Relaxed structures: WMoS2Te2

In WMoS2Te2, one W atom in 4 was replaced by Fe, Nb or Bi. All runs used one cell of 24 atoms, in which the atoms and the lattice relaxed.

WMoS2Te2 (P3m1), relaxed in rev-vdW-DF2 (VASP):
{"group": "P3m1", "cell": {"a": 3.348, "c": 13.274}, "sites": [["Mo", "1b", "1/3", "2/3", 0.275], ["S", "1a", 0, 0, 0.3865], ["S", "1b", "1/3", "2/3", 0.6129], ["Te", "1a", 0, 0, 0.1311], ["Te", "1b", "1/3", "2/3", 0.8695], ["W", "1a", 0, 0, 0.725]]}

Fe substituting for W in WMoS2Te2 (P3m1), 1 in 4, spin-polarized, relaxed in rev-vdW-DF2 (VASP):
{"group": "P3m1", "cell": {"a": 6.704, "c": 13.212}, "sites": [["Fe", "1a", 0, 0, 0.2718], ["Mo", "1c", "2/3", "1/3", 0.7234], ["Mo", "3d", 0.1666, 0.3333, 0.7241], ["S", "1a", 0, 0, 0.6124], ["S", "1c", "2/3", "1/3", 0.3912], ["S", "3d", 0.0008, 0.5004, 0.6121], ["S", "3d", 0.1592, 0.3184, 0.3821], ["Te", "1a", 0, 0, 0.8686], ["Te", "1c", "2/3", "1/3", 0.1353], ["Te", "3d", 0.166, 0.332, 0.1325], ["Te", "3d", 0.5003, 0.0006, 0.8685], ["W", "3d", 0.0009, 0.5005, 0.2799]]}

Nb substituting for W in WMoS2Te2 (P3m1), 1 in 4, relaxed in rev-vdW-DF2 (VASP):
{"group": "P3m1", "cell": {"a": 6.747, "c": 13.159}, "sites": [["Mo", "1c", "2/3", "1/3", 0.7234], ["Mo", "3d", 0.1667, 0.3334, 0.7238], ["Nb", "1a", 0, 0, 0.2782], ["S", "1a", 0, 0, 0.6128], ["S", "1c", "2/3", "1/3", 0.3857], ["S", "3d", 0.0004, 0.5002, 0.6125], ["S", "3d", 0.1698, 0.3395, 0.3884], ["Te", "1a", 0, 0, 0.8686], ["Te", "1c", "2/3", "1/3", 0.1324], ["Te", "3d", 0.1678, 0.3356, 0.1296], ["Te", "3d", 0.5001, 0.0003, 0.8685], ["W", "3d", 0.0028, 0.5014, 0.2769]]}

Bi substituting for W in WMoS2Te2 (P3m1), 1 in 4, relaxed in rev-vdW-DF2 (VASP) (doubtful):
{"group": "P3m1", "cell": {"a": 6.827, "c": 13.304}, "sites": [["Bi", "1a", 0, 0, 0.3056], ["Mo", "1c", "2/3", "1/3", 0.723], ["Mo", "3d", 0.1667, 0.3335, 0.7227], ["S", "1a", 0, 0, 0.6134], ["S", "1c", "2/3", "1/3", 0.3769], ["S", "3d", 0.1916, 0.3831, 0.3973], ["S", "3d", 0.5003, 0.0006, 0.6139], ["Te", "1a", 0, 0, 0.8644], ["Te", "1c", "2/3", "1/3", 0.1328], ["Te", "3d", 0.1734, 0.3469, 0.122], ["Te", "3d", 0.5, 0.0001, 0.8649], ["W", "3d", 0.0063, 0.5032, 0.2738]]}
